Orthorhombic MgSn4GeO6 from first principles

This crystal was modelled from MgSn5O6 (Pmm2; itself made from SnO by substitution) by replacing 20% of the Sn by Ge in an ordered pattern.

Method
Our DFT code relaxed the cell in r2SCAN+rVV10, with our DFT code's soft PAW datasets, plane waves to 500 eV, Gaussian smearing of 0.02 eV. That geometry also served for the hybrid HSEsol (our DFT code) and r2SCAN (our DFT code). A copy was also relaxed with rVV10 (our DFT code).

Computing times, on virtual CPUs of a shared Intel Xeon (Granite Rapids) server
Method | k-points | One run
r2SCAN+rVV10 (our DFT code) | 7×2×5 | 3.1 min on 1 CPU
r2SCAN+rVV10 (VASP) | 7×2×5 | not given
rVV10 (our DFT code) | 7×2×5 | 1.9 min on 1 CPU
r2SCAN (our DFT code) | 7×2×5 | 93 s on 1 CPU
HSEsol (our DFT code) | 4×1×3 | 76 s on 2 CPUs
One run is the wall time to compute the 12-atom cell from scratch, at fixed geometry with those k-points, plus any analysis of its bands, orbitals and charges, which differs between methods.

Structure
The crystal is orthorhombic, Pmm2 (No. 25), with a = 3.795 Å, b = 11.110 Å, c = 4.708 Å. Its sites are O 2h (1/2, 0.1574, 0.010), 1a (0, 0, 0.987), 1d (1/2, 1/2, 0.006), 2g (0, 0.3264, 0.008); Mg 1b (0, 1/2, 0.128); Ge 1c (1/2, 0, 0.792); Sn 2g (0, 0.1611, 0.255), 2h (1/2, 0.3276, 0.771). Mg has 4 O at 1.98 to 2.01 Å; Sn has 4 O at 2.17 to 2.22 Å; Ge has 4 O at 2.03 to 2.11 Å.

Stability
At 0 K, rVV10 finds it unstable, with imaginary vibration at the zone centre (down to 48i cm⁻¹).

Properties
Property | r2SCAN+rVV10 | HSEsol | rVV10 | r2SCAN
Band gap (eV) | 0.29 | 0.59 | 0.61 | 0.34
Formation energy (eV/atom) | −1.542 | n/a | −1.556 | n/a
Volume per atom (Å³) | 16.54 | n/a | 17.96 | n/a
Harmonic-mean electron mass (m_e) | n/a | n/a | 0.474 | 0.405
Harmonic-mean hole mass (m_e) | n/a | n/a | 1.24 | 0.89